Orthorhombic Ta2WVS8 from first principles

The starting structure is that of WS2 (P6_3/mmc), with 1/2 of the W replaced by Ta and 1/4 of the W replaced by V in one ordered arrangement.

Structure relaxed by r2SCAN+D3(BJ) in our DFT code. Also run on that structure: the hybrid HSE06+D3(BJ) (our DFT code) and SOGGA (VASP). Relaxed separately: rVV10 (our DFT code).

Computing times, on virtual CPUs of a shared Intel Xeon server
Method | k-points | One run
r2SCAN+D3(BJ) (our DFT code) | 9×3×5 | 2.9 min on 2 CPUs
r2SCAN+D3(BJ) (VASP) | 9×3×5 | not given
rVV10 (our DFT code) | 9×3×5 | 2 min on 2 CPUs
SOGGA (VASP) | 9×3×5 | not given
r2SCAN+D3(BJ)-ATM (our DFT code) | 9×3×5 | 4.2 min on 1 CPU
HSE06+D3(BJ) (our DFT code) | 9×3×5 | 4.5 min on 8 CPUs
PBEsol+DMFT (w2dynamics) | 10×6×4 | not given
One run is the wall time to compute the 12-atom cell from scratch, at fixed geometry with those k-points, plus any analysis of its bands, orbitals and charges, which differs between methods. DMFT's k-points and times are for primitive cells, which can have fewer atoms, and one run covers its bands and all the iterations of its loop.

r2SCAN+D3(BJ) tends to overstate a metal's moments. The formation energy's elemental references include the S8 molecule. HSE06+D3(BJ) tends to make a metal's bands too wide and its moments too large, so a GGA is often nearer to measurement. SOGGA is a GGA for solids, which keeps the gradient expansion to second order. The density of states is a broadened average over interpolated bands, and can be 20% or more from the value at the Fermi level itself. The spins were started parallel, and another order may lie lower.

data_Ta2WVS8
_symmetry_space_group_name_H-M 'Pmm2'
_symmetry_Int_Tables_number 25
_cell_length_a 3.26
_cell_length_b 12.22
_cell_length_c 5.64
_cell_angle_alpha 90
_cell_angle_beta 90
_cell_angle_gamma 90
loop_
_atom_site_label
_atom_site_fract_x
_atom_site_fract_y
_atom_site_fract_z
S1 0.5 0.3741 0.8392
S2 0.5 0.1279 0.1639
S3 0 0.3769 0.3266
S4 0 0.1249 0.6716
V1 0.5 0.5 0.1668
Ta1 0 0 0.3284
Ta2 0 0.5 0.6643
W1 0.5 0 0.838

Property | r2SCAN+D3(BJ) | HSE06+D3(BJ) | rVV10 | SOGGA
Formation energy (eV/atom) | −1.167 | n/a | −1.041 | n/a
Spin moment per atom (μB) | 0.19 | 0.20 | 0.15 | 0.12
Volume per atom (Å³) | 18.72 | n/a | 19.28 | n/a
Density of states within 0.4 eV of E_F (states/eV per atom) | 0.29 | 0.14 | 0.44 | 0.48

It has no band gap in r2SCAN+D3(BJ), and the states at the Fermi level are mainly Ta d and W d. It has none in HSE06+D3(BJ) either. Dynamical mean-field theory (PBEsol+DMFT in w2dynamics; U = 4.9 eV and J = 0.64 eV on V d; a static U of 3 eV on S p) describes the paramagnet at 600 K. Such results depend on U and J, and some true Mott insulators stay metals. The paramagnet is a metal whose quasiparticles are damped, so its mass enhancement is rough. It has a mass enhancement of 1.6 and unscreened d moments of up to 0.9 μB.